Relaxed structures: GeSi3O8

In GeSi3O8, every Ge atom was replaced by Ti or Sn. Each began in the structure of GeSi3O8, and the atoms and the lattice relaxed within its symmetry.

TiSi3O8 (C2), held on the lattice of GeSi3O8, relaxed in PBE (VASP):
{"group": "C2", "cell": {"a": 7.206, "b": 7.203, "c": 7.106, "beta": 90.29}, "sites": [["O", "4c", 0.0514, 0.8292, 0.2916], ["O", "4c", 0.0711, 0.1801, 0.1742], ["O", "4c", 0.1682, 0.4409, 0.9286], ["O", "4c", 0.1956, 0.5491, 0.5669], ["Si", "2a", 0, 0.3084, 0], ["Si", "4c", 0.1911, 0.9999, 0.2395], ["Ti", "2b", 0, 0.6932, 0.5]]}
